Relaxed structures: Ti6CoPt

Biaxial strain was applied to Ti6CoPt in the (001) plane. Positive strain is tensile. The atoms and the rest of the lattice relaxed, so that the only stress is the imposed one.

Ti6CoPt (I4/mmm), relaxed in r2SCAN:
{"group": "I4/mmm", "cell": {"a": 4.332, "c": 13.279}, "sites": [["Co", "2a", 0, 0, 0], ["Pt", "2b", 0, 0, 0.5], ["Ti", "4e", 0, 0, 0.249], ["Ti", "8g", 0, 0.5, 0.1161]]}

Ti6CoPt (I4/mmm), relaxed in HSE06:
{"group": "I4/mmm", "cell": {"a": 4.282, "c": 13.517}, "sites": [["Co", "2a", 0, 0, 0], ["Pt", "2b", 0, 0, 0.5], ["Ti", "4e", 0, 0, 0.2488], ["Ti", "8g", 0, 0.5, 0.1169]]}

Ti6CoPt (I4/mmm), -2% biaxial strain in the (001) plane, relaxed in r2SCAN:
{"group": "I4/mmm", "cell": {"a": 4.246, "c": 13.649}, "sites": [["Co", "2a", 0, 0, 0], ["Pt", "2b", 0, 0, 0.5], ["Ti", "4e", 0, 0, 0.2487], ["Ti", "8g", 0, 0.5, 0.1158]]}

Ti6CoPt (I4/mmm), -2% biaxial strain in the (001) plane, relaxed in PBEsol:
{"group": "I4/mmm", "cell": {"a": 4.219, "c": 13.442}, "sites": [["Co", "2a", 0, 0, 0], ["Pt", "2b", 0, 0, 0.5], ["Ti", "4e", 0, 0, 0.2489], ["Ti", "8g", 0, 0.5, 0.1164]]}

Ti6CoPt (I4/mmm), -2% biaxial strain in the (001) plane, relaxed in HSE06:
{"group": "I4/mmm", "cell": {"a": 4.197, "c": 14.003}, "sites": [["Co", "2a", 0, 0, 0], ["Pt", "2b", 0, 0, 0.5], ["Ti", "4e", 0, 0, 0.2478], ["Ti", "8g", 0, 0.5, 0.1162]]}

Ti6CoPt (I4/mmm), -1% biaxial strain in the (001) plane, relaxed in r2SCAN:
{"group": "I4/mmm", "cell": {"a": 4.289, "c": 13.452}, "sites": [["Co", "2a", 0, 0, 0], ["Pt", "2b", 0, 0, 0.5], ["Ti", "4e", 0, 0, 0.2489], ["Ti", "8g", 0, 0.5, 0.116]]}

Ti6CoPt (I4/mmm), -1% biaxial strain in the (001) plane, relaxed in PBEsol:
{"group": "I4/mmm", "cell": {"a": 4.262, "c": 13.253}, "sites": [["Co", "2a", 0, 0, 0], ["Pt", "2b", 0, 0, 0.5], ["Ti", "4e", 0, 0, 0.249], ["Ti", "8g", 0, 0.5, 0.1165]]}

Ti6CoPt (I4/mmm), -1% biaxial strain in the (001) plane, relaxed in HSE06:
{"group": "I4/mmm", "cell": {"a": 4.24, "c": 13.717}, "sites": [["Co", "2a", 0, 0, 0], ["Pt", "2b", 0, 0, 0.5], ["Ti", "4e", 0, 0, 0.2483], ["Ti", "8g", 0, 0.5, 0.1167]]}

Ti6CoPt (I4/mmm), +1% biaxial strain in the (001) plane, relaxed in r2SCAN:
{"group": "I4/mmm", "cell": {"a": 4.376, "c": 13.124}, "sites": [["Co", "2a", 0, 0, 0], ["Pt", "2b", 0, 0, 0.5], ["Ti", "4e", 0, 0, 0.249], ["Ti", "8g", 0, 0.5, 0.1162]]}

Ti6CoPt (I4/mmm), +1% biaxial strain in the (001) plane, relaxed in PBEsol:
{"group": "I4/mmm", "cell": {"a": 4.348, "c": 12.936}, "sites": [["Co", "2a", 0, 0, 0], ["Pt", "2b", 0, 0, 0.5], ["Ti", "4e", 0, 0, 0.249], ["Ti", "8g", 0, 0.5, 0.1168]]}

Ti6CoPt (I4/mmm), +1% biaxial strain in the (001) plane, relaxed in HSE06:
{"group": "I4/mmm", "cell": {"a": 4.325, "c": 13.352}, "sites": [["Co", "2a", 0, 0, 0], ["Pt", "2b", 0, 0, 0.5], ["Ti", "4e", 0, 0, 0.2492], ["Ti", "8g", 0, 0.5, 0.1169]]}

Ti6CoPt (I4/mmm), +2% biaxial strain in the (001) plane, relaxed in r2SCAN:
{"group": "I4/mmm", "cell": {"a": 4.419, "c": 12.98}, "sites": [["Co", "2a", 0, 0, 0], ["Pt", "2b", 0, 0, 0.5], ["Ti", "4e", 0, 0, 0.249], ["Ti", "8g", 0, 0.5, 0.1164]]}

Ti6CoPt (I4/mmm), +2% biaxial strain in the (001) plane, relaxed in PBEsol:
{"group": "I4/mmm", "cell": {"a": 4.391, "c": 12.791}, "sites": [["Co", "2a", 0, 0, 0], ["Pt", "2b", 0, 0, 0.5], ["Ti", "4e", 0, 0, 0.249], ["Ti", "8g", 0, 0.5, 0.1169]]}

Ti6CoPt (I4/mmm), +2% biaxial strain in the (001) plane, relaxed in HSE06:
{"group": "I4/mmm", "cell": {"a": 4.368, "c": 13.21}, "sites": [["Co", "2a", 0, 0, 0], ["Pt", "2b", 0, 0, 0.5], ["Ti", "4e", 0, 0, 0.2494], ["Ti", "8g", 0, 0.5, 0.1169]]}

Ti6CoPt (I4/mmm), +2% biaxial strain in the (001) plane, other dimensions held, relaxed in r2SCAN:
{"group": "I4/mmm", "cell": {"a": 4.419, "c": 13.279}, "sites": [["Co", "2a", 0, 0, 0], ["Pt", "2b", 0, 0, 0.5], ["Ti", "4e", 0, 0, 0.249], ["Ti", "8g", 0, 0.5, 0.1156]]}

Ti6CoPt (I4/mmm), +2% biaxial strain in the (001) plane, other dimensions held, relaxed in PBEsol:
{"group": "I4/mmm", "cell": {"a": 4.391, "c": 13.088}, "sites": [["Co", "2a", 0, 0, 0], ["Pt", "2b", 0, 0, 0.5], ["Ti", "4e", 0, 0, 0.2491], ["Ti", "8g", 0, 0.5, 0.116]]}

Ti6CoPt (I4/mmm), +2% biaxial strain in the (001) plane, other dimensions held, relaxed in HSE06:
{"group": "I4/mmm", "cell": {"a": 4.368, "c": 13.516}, "sites": [["Co", "2a", 0, 0, 0], ["Pt", "2b", 0, 0, 0.5], ["Ti", "4e", 0, 0, 0.249], ["Ti", "8g", 0, 0.5, 0.1163]]}
